Relaxed structures: MgSc2Hf

One point defect at a time was put into MgSc2Hf: Mg vacancy; Hf vacancy; Sc-on-Hf antisite. The perfect cell has 36 atoms. Its lattice was held, and the atoms relaxed.

MgSc2Hf (R-3m), relaxed in r2SCAN+rVV10:
{"group": "R-3m", "cell": {"a": 3.219, "c": 31.388}, "sites": [["Hf", "3b", 0, 0, 0.5], ["Mg", "3a", 0, 0, 0], ["Sc", "6c", 0, 0, 0.2473]]}

A neutral Mg vacancy in MgSc2Hf (R-3m), 36-atom cell, relaxed in r2SCAN:
{"group": "C2/m", "cell": {"a": 16.783, "b": 9.69, "c": 10.658, "beta": 100.08}, "sites": [["Hf", "2d", 0, 0.5, 0.5], ["Hf", "4h", 0, 0.1659, 0.5], ["Hf", "4i", 0.1659, 0, 0.4996], ["Hf", "8j", 0.1662, 0.3327, 0.498], ["Mg", "4g", 0, 0.332, 0], ["Mg", "4i", 0.1666, 0.5, 0.9968], ["Mg", "8j", 0.1659, 0.1657, 0.9999], ["Sc", "4i", 0.0837, 0.5, 0.2567], ["Sc", "4i", 0.0845, 0, 0.741], ["Sc", "4i", 0.2487, 0.5, 0.7393], ["Sc", "8j", 0.0823, 0.3338, 0.7402], ["Sc", "8j", 0.085, 0.1697, 0.2577], ["Sc", "8j", 0.249, 0.1674, 0.7422]]}

A neutral Mg vacancy in MgSc2Hf (R-3m), 36-atom cell, relaxed in PBEsol (doubtful: it relaxed to a cell whose proportions differ from the given one's by over 8%):
{"group": "C2/m", "cell": {"a": 16.515, "b": 9.535, "c": 10.55, "beta": 100.02}, "sites": [["Hf", "2d", 0, 0.5, 0.5], ["Hf", "4h", 0, 0.1658, 0.5], ["Hf", "4i", 0.1663, 0, 0.5004], ["Hf", "8j", 0.1664, 0.3327, 0.498], ["Mg", "4g", 0, 0.3301, 0], ["Mg", "4i", 0.1664, 0.5, 0.9967], ["Mg", "8j", 0.165, 0.1649, 0.0001], ["Sc", "4i", 0.0836, 0, 0.74], ["Sc", "4i", 0.0837, 0.5, 0.258], ["Sc", "4i", 0.2485, 0.5, 0.7375], ["Sc", "8j", 0.0822, 0.3335, 0.7383], ["Sc", "8j", 0.0847, 0.1683, 0.2593], ["Sc", "8j", 0.2488, 0.1673, 0.7411]]}

A neutral Mg vacancy in MgSc2Hf (R-3m), 36-atom cell, relaxed in r2SCAN+rVV10:
{"group": "C2/m", "cell": {"a": 16.728, "b": 9.658, "c": 10.627, "beta": 100.07}, "sites": [["Hf", "2d", 0, 0.5, 0.5], ["Hf", "4h", 0, 0.1659, 0.5], ["Hf", "4i", 0.1659, 0, 0.4997], ["Hf", "8j", 0.1662, 0.3327, 0.4979], ["Mg", "4g", 0, 0.3316, 0], ["Mg", "4i", 0.1666, 0.5, 0.9968], ["Mg", "8j", 0.1657, 0.1655, 0], ["Sc", "4i", 0.0837, 0.5, 0.2566], ["Sc", "4i", 0.0843, 0, 0.7413], ["Sc", "4i", 0.2487, 0.5, 0.7392], ["Sc", "8j", 0.0823, 0.3338, 0.7401], ["Sc", "8j", 0.0849, 0.1694, 0.2575], ["Sc", "8j", 0.2489, 0.1675, 0.7423]]}

A neutral Hf vacancy in MgSc2Hf (R-3m), 36-atom cell, relaxed in r2SCAN:
{"group": "C2/m", "cell": {"a": 16.783, "b": 9.69, "c": 10.658, "beta": 100.08}, "sites": [["Hf", "4h", 0, 0.1549, 0.5], ["Hf", "4i", 0.1669, 0, 0.5019], ["Hf", "8j", 0.1725, 0.3276, 0.4998], ["Mg", "2a", 0, 0, 0], ["Mg", "4g", 0, 0.3347, 0], ["Mg", "4i", 0.1658, 0.5, 0.9992], ["Mg", "8j", 0.1661, 0.168, 0.998], ["Sc", "4i", 0.0822, 0, 0.7411], ["Sc", "4i", 0.0854, 0.5, 0.2605], ["Sc", "4i", 0.2485, 0.5, 0.7437], ["Sc", "8j", 0.082, 0.333, 0.7383], ["Sc", "8j", 0.0838, 0.1679, 0.2566], ["Sc", "8j", 0.2489, 0.1669, 0.7417]]}

A neutral Hf vacancy in MgSc2Hf (R-3m), 36-atom cell, relaxed in PBEsol (doubtful: it relaxed to a cell whose proportions differ from the given one's by over 8%):
{"group": "C2/m", "cell": {"a": 16.515, "b": 9.535, "c": 10.55, "beta": 100.02}, "sites": [["Hf", "4h", 0, 0.3442, 0.5], ["Hf", "4i", 0.1669, 0.5, 0.5013], ["Hf", "8j", 0.172, 0.1718, 0.4999], ["Mg", "2b", 0, 0.5, 0], ["Mg", "4g", 0, 0.1651, 0], ["Mg", "4i", 0.1655, 0, 0.9991], ["Mg", "8j", 0.1659, 0.3319, 0.9973], ["Sc", "4i", 0.0823, 0.5, 0.7403], ["Sc", "4i", 0.0846, 0, 0.2631], ["Sc", "4i", 0.2492, 0, 0.7433], ["Sc", "8j", 0.0812, 0.1655, 0.7353], ["Sc", "8j", 0.0841, 0.3331, 0.2577], ["Sc", "8j", 0.249, 0.3333, 0.7411]]}

A neutral Hf vacancy in MgSc2Hf (R-3m), 36-atom cell, relaxed in r2SCAN+rVV10:
{"group": "C2/m", "cell": {"a": 16.728, "b": 9.658, "c": 10.627, "beta": 100.07}, "sites": [["Hf", "4h", 0, 0.3449, 0.5], ["Hf", "4i", 0.1669, 0.5, 0.5018], ["Hf", "8j", 0.1724, 0.1723, 0.4998], ["Mg", "2b", 0, 0.5, 0], ["Mg", "4g", 0, 0.1652, 0], ["Mg", "4i", 0.1657, 0, 0.9992], ["Mg", "8j", 0.1661, 0.332, 0.9978], ["Sc", "4i", 0.0823, 0.5, 0.7411], ["Sc", "4i", 0.0852, 0, 0.261], ["Sc", "4i", 0.2486, 0, 0.7439], ["Sc", "8j", 0.0819, 0.1667, 0.7378], ["Sc", "8j", 0.0838, 0.3322, 0.2565], ["Sc", "8j", 0.2489, 0.3332, 0.7418]]}

A neutral Sc-on-Hf antisite in MgSc2Hf (R-3m), 36-atom cell, relaxed in r2SCAN:
{"group": "C2/m", "cell": {"a": 16.783, "b": 9.69, "c": 10.658, "beta": 100.08}, "sites": [["Hf", "4h", 0, 0.1596, 0.5], ["Hf", "4i", 0.1667, 0, 0.4998], ["Hf", "8j", 0.1702, 0.3298, 0.4999], ["Mg", "2a", 0, 0, 0], ["Mg", "4g", 0, 0.3329, 0], ["Mg", "4i", 0.1667, 0.5, 0.9997], ["Mg", "8j", 0.1667, 0.1667, 0.0004], ["Sc", "2d", 0, 0.5, 0.5], ["Sc", "4i", 0.0825, 0, 0.7424], ["Sc", "4i", 0.0848, 0.5, 0.2562], ["Sc", "4i", 0.2488, 0.5, 0.7419], ["Sc", "8j", 0.083, 0.3321, 0.7435], ["Sc", "8j", 0.0841, 0.167, 0.258], ["Sc", "8j", 0.2492, 0.1667, 0.7424]]}

A neutral Sc-on-Hf antisite in MgSc2Hf (R-3m), 36-atom cell, relaxed in PBEsol (doubtful: it relaxed to a cell whose proportions differ from the given one's by over 8%):
{"group": "C2/m", "cell": {"a": 16.515, "b": 9.535, "c": 10.55, "beta": 100.02}, "sites": [["Hf", "4h", 0, 0.3389, 0.5], ["Hf", "4i", 0.1667, 0.5, 0.4997], ["Hf", "8j", 0.1695, 0.1694, 0.5], ["Mg", "2b", 0, 0.5, 0], ["Mg", "4g", 0, 0.1669, 0], ["Mg", "4i", 0.1666, 0, 0.9998], ["Mg", "8j", 0.1667, 0.3332, 0.0002], ["Sc", "2c", 0, 0, 0.5], ["Sc", "4i", 0.0824, 0.5, 0.7411], ["Sc", "4i", 0.085, 0, 0.2582], ["Sc", "4i", 0.2489, 0, 0.7407], ["Sc", "8j", 0.0829, 0.1679, 0.7417], ["Sc", "8j", 0.0843, 0.3333, 0.2593], ["Sc", "8j", 0.249, 0.3335, 0.7411]]}

A neutral Sc-on-Hf antisite in MgSc2Hf (R-3m), 36-atom cell, relaxed in r2SCAN+rVV10:
{"group": "C2/m", "cell": {"a": 16.728, "b": 9.658, "c": 10.627, "beta": 100.07}, "sites": [["Hf", "4h", 0, 0.3403, 0.5], ["Hf", "4i", 0.1667, 0.5, 0.4998], ["Hf", "8j", 0.1701, 0.1701, 0.5], ["Mg", "2b", 0, 0.5, 0], ["Mg", "4g", 0, 0.1671, 0], ["Mg", "4i", 0.1667, 0, 0.9997], ["Mg", "8j", 0.1667, 0.3333, 0.0003], ["Sc", "2c", 0, 0, 0.5], ["Sc", "4i", 0.0825, 0.5, 0.7425], ["Sc", "4i", 0.0848, 0, 0.2562], ["Sc", "4i", 0.2489, 0, 0.742], ["Sc", "8j", 0.083, 0.1679, 0.7435], ["Sc", "8j", 0.0841, 0.3331, 0.2579], ["Sc", "8j", 0.2492, 0.3334, 0.7425]]}
